Relaxed structures: Al6As2PSb3

In Al6As2PSb3, one Al atom in 18 (next to 1 As and 3 Sb) was replaced by Zn, Ga or Sn. All runs used one cell of 36 atoms, in which the atoms and the lattice relaxed.

Zn substituting for Al (next to 1 As and 3 Sb) in Al6As2PSb3 (P31m), 1 in 18, relaxed in PBEsol (VASP):
{"group": "R3", "cell": {"a": 12.373, "c": 20.658}, "sites": [["Al", "3a", 0, 0, 0.4387], ["Al", "3a", 0, 0, 0.7715], ["Al", "9b", 0.0011, 0.3363, 0.7718], ["Al", "9b", 0.0015, 0.6651, 0.7673], ["Al", "9b", 0.1071, 0.8842, 0.95], ["Al", "9b", 0.1074, 0.558, 0.2845], ["Al", "9b", 0.1079, 0.5585, 0.9501], ["As", "3a", 0, 0, 0.3194], ["As", "3a", 0, 0, 0.6521], ["As", "3a", 0, 0, 0.9848], ["As", "9b", 0.0001, 0.3341, 0.6523], ["P", "9b", 0.0003, 0.6661, 0.6521], ["Sb", "9b", 0.1069, 0.8896, 0.1548], ["Sb", "9b", 0.1089, 0.5561, 0.4873], ["Sb", "9b", 0.1093, 0.5566, 0.155], ["Zn", "3a", 0, 0, 0.1016]]}

Ga substituting for Al (next to 1 As and 3 Sb) in Al6As2PSb3 (P31m), 1 in 18, relaxed in PBEsol (VASP):
{"group": "R3", "cell": {"a": 12.448, "c": 20.518}, "sites": [["Al", "3a", 0, 0, 0.1056], ["Al", "3a", 0, 0, 0.772], ["Al", "9b", 0.0001, 0.3331, 0.1056], ["Al", "9b", 0.0002, 0.6665, 0.7678], ["Al", "9b", 0.1079, 0.8832, 0.2842], ["Al", "9b", 0.1081, 0.883, 0.6168], ["Al", "9b", 0.1082, 0.883, 0.9504], ["As", "3a", 0, 0, 0.3199], ["As", "3a", 0, 0, 0.6516], ["As", "3a", 0, 0, 0.9852], ["As", "9b", 0.0001, 0.3334, 0.6519], ["Ga", "3a", 0, 0, 0.4403], ["P", "9b", 0.0001, 0.6667, 0.6517], ["Sb", "9b", 0.1099, 0.8868, 0.1542], ["Sb", "9b", 0.1099, 0.8867, 0.8205], ["Sb", "9b", 0.1099, 0.8869, 0.4868]]}

Sn substituting for Al (next to 1 As and 3 Sb) in Al6As2PSb3 (P31m), 1 in 18, relaxed in PBEsol (VASP):
{"group": "R3", "cell": {"a": 12.549, "c": 20.453}, "sites": [["Al", "3a", 0, 0, 0.4374], ["Al", "3a", 0, 0, 0.7729], ["Al", "9b", 0.0039, 0.6682, 0.4338], ["Al", "9b", 0.004, 0.3359, 0.4381], ["Al", "9b", 0.1055, 0.5573, 0.6184], ["Al", "9b", 0.1069, 0.5579, 0.953], ["Al", "9b", 0.1075, 0.8833, 0.6173], ["As", "3a", 0, 0, 0.3165], ["As", "3a", 0, 0, 0.6518], ["As", "3a", 0, 0, 0.9789], ["As", "9b", 0.0004, 0.3343, 0.3178], ["P", "9b", 0.0003, 0.6676, 0.6511], ["Sb", "9b", 0.0947, 0.549, 0.8223], ["Sb", "9b", 0.1096, 0.8873, 0.4865], ["Sb", "9b", 0.1098, 0.8867, 0.821], ["Sn", "3a", 0, 0, 0.1085]]}
